Relaxed structures: Mo2P3

In Mo2P3, every Mo atom was replaced by Nb, Ta or W. Each began in the structure of Mo2P3, and the atoms and the lattice relaxed within its symmetry.

Mo2P3 (P-6m2), relaxed in rev-vdW-DF2 (VASP):
{"group": "P-6m2", "cell": {"a": 3.295, "c": 8.277}, "sites": [["Mo", "2g", 0, 0, 0.1898], ["P", "1c", "1/3", "2/3", 0], ["P", "2h", "1/3", "2/3", 0.3683]]}

Mo2P3 (P-6m2), relaxed in mBEEF (VASP):
{"group": "P-6m2", "cell": {"a": 3.294, "c": 8.139}, "sites": [["Mo", "2g", 0, 0, 0.1902], ["P", "1c", "1/3", "2/3", 0], ["P", "2h", "1/3", "2/3", 0.3679]]}

Mo2P3 (P-6m2), relaxed in r2SCAN+SOC (our DFT code):
{"group": "P-6m2", "cell": {"a": 3.311, "c": 8.203}, "sites": [["Mo", "2g", 0, 0, 0.1901], ["P", "1c", "1/3", "2/3", 0], ["P", "2h", "1/3", "2/3", 0.3676]]}

Nb2P3 (P-6m2), relaxed in PBEsol (our DFT code):
{"group": "P-6m2", "cell": {"a": 3.313, "c": 8.621}, "sites": [["Nb", "2g", 0, 0, 0.1925], ["P", "1c", "1/3", "2/3", 0], ["P", "2h", "1/3", "2/3", 0.3753]]}

Nb2P3 (P-6m2), relaxed in rev-vdW-DF2 (VASP):
{"group": "P-6m2", "cell": {"a": 3.344, "c": 8.65}, "sites": [["Nb", "2g", 0, 0, 0.1927], ["P", "1c", "1/3", "2/3", 0], ["P", "2h", "1/3", "2/3", 0.3751]]}

Nb2P3 (P-6m2), relaxed in mBEEF (VASP):
{"group": "P-6m2", "cell": {"a": 3.375, "c": 8.471}, "sites": [["Nb", "2g", 0, 0, 0.1927], ["P", "1c", "1/3", "2/3", 0], ["P", "2h", "1/3", "2/3", 0.3737]]}

Nb2P3 (P-6m2), relaxed in r2SCAN+SOC (our DFT code):
{"group": "P-6m2", "cell": {"a": 3.389, "c": 8.548}, "sites": [["Nb", "2g", 0, 0, 0.1928], ["P", "1c", "1/3", "2/3", 0], ["P", "2h", "1/3", "2/3", 0.3739]]}

Ta2P3 (P-6m2), relaxed in PBEsol (our DFT code):
{"group": "P-6m2", "cell": {"a": 3.327, "c": 8.559}, "sites": [["P", "1c", "1/3", "2/3", 0], ["P", "2h", "1/3", "2/3", 0.3742], ["Ta", "2g", 0, 0, 0.1922]]}

Ta2P3 (P-6m2), relaxed in rev-vdW-DF2 (VASP):
{"group": "P-6m2", "cell": {"a": 3.363, "c": 8.581}, "sites": [["P", "1c", "1/3", "2/3", 0], ["P", "2h", "1/3", "2/3", 0.3739], ["Ta", "2g", 0, 0, 0.1925]]}

Ta2P3 (P-6m2), relaxed in mBEEF (VASP):
{"group": "P-6m2", "cell": {"a": 3.378, "c": 8.382}, "sites": [["P", "1c", "1/3", "2/3", 0], ["P", "2h", "1/3", "2/3", 0.3723], ["Ta", "2g", 0, 0, 0.1922]]}

Ta2P3 (P-6m2), relaxed in r2SCAN+SOC (our DFT code):
{"group": "P-6m2", "cell": {"a": 3.396, "c": 8.465}, "sites": [["P", "1c", "1/3", "2/3", 0], ["P", "2h", "1/3", "2/3", 0.3725], ["Ta", "2g", 0, 0, 0.1926]]}

W2P3 (P-6m2), relaxed in PBEsol (our DFT code):
{"group": "P-6m2", "cell": {"a": 3.278, "c": 8.261}, "sites": [["P", "1c", "1/3", "2/3", 0], ["P", "2h", "1/3", "2/3", 0.3682], ["W", "2g", 0, 0, 0.1897]]}

W2P3 (P-6m2), relaxed in rev-vdW-DF2 (VASP):
{"group": "P-6m2", "cell": {"a": 3.305, "c": 8.3}, "sites": [["P", "1c", "1/3", "2/3", 0], ["P", "2h", "1/3", "2/3", 0.3682], ["W", "2g", 0, 0, 0.19]]}

W2P3 (P-6m2), relaxed in mBEEF (VASP):
{"group": "P-6m2", "cell": {"a": 3.302, "c": 8.123}, "sites": [["P", "1c", "1/3", "2/3", 0], ["P", "2h", "1/3", "2/3", 0.3673], ["W", "2g", 0, 0, 0.19]]}

W2P3 (P-6m2), relaxed in r2SCAN+SOC (our DFT code):
{"group": "P-6m2", "cell": {"a": 3.316, "c": 8.212}, "sites": [["P", "1c", "1/3", "2/3", 0], ["P", "2h", "1/3", "2/3", 0.3675], ["W", "2g", 0, 0, 0.19]]}

Ta2P3 (P-6m2), held on the lattice of Mo2P3, relaxed in r2SCAN (our DFT code):
{"group": "P-6m2", "cell": {"a": 3.311, "c": 8.203}, "sites": [["P", "1c", "1/3", "2/3", 0], ["P", "2h", "1/3", "2/3", 0.374], ["Ta", "2g", 0, 0, 0.1924]]}

Ta2P3 (P-6m2), held on the lattice of Mo2P3, relaxed in PBEsol (our DFT code):
{"group": "P-6m2", "cell": {"a": 3.266, "c": 8.235}, "sites": [["P", "1c", "1/3", "2/3", 0], ["P", "2h", "1/3", "2/3", 0.3749], ["Ta", "2g", 0, 0, 0.1918]]}

Ta2P3 (P-6m2), held on the lattice of Mo2P3, relaxed in rev-vdW-DF2 (VASP):
{"group": "P-6m2", "cell": {"a": 3.295, "c": 8.277}, "sites": [["P", "1c", "1/3", "2/3", 0], ["P", "2h", "1/3", "2/3", 0.375], ["Ta", "2g", 0, 0, 0.1921]]}

Ta2P3 (P-6m2), held on the lattice of Mo2P3, relaxed in mBEEF (VASP):
{"group": "P-6m2", "cell": {"a": 3.294, "c": 8.139}, "sites": [["P", "1c", "1/3", "2/3", 0], ["P", "2h", "1/3", "2/3", 0.3737], ["Ta", "2g", 0, 0, 0.1919]]}

Ta2P3 (P-6m2), held on the lattice of Mo2P3, relaxed in r2SCAN+SOC (our DFT code):
{"group": "P-6m2", "cell": {"a": 3.311, "c": 8.203}, "sites": [["P", "1c", "1/3", "2/3", 0], ["P", "2h", "1/3", "2/3", 0.3739], ["Ta", "2g", 0, 0, 0.1923]]}
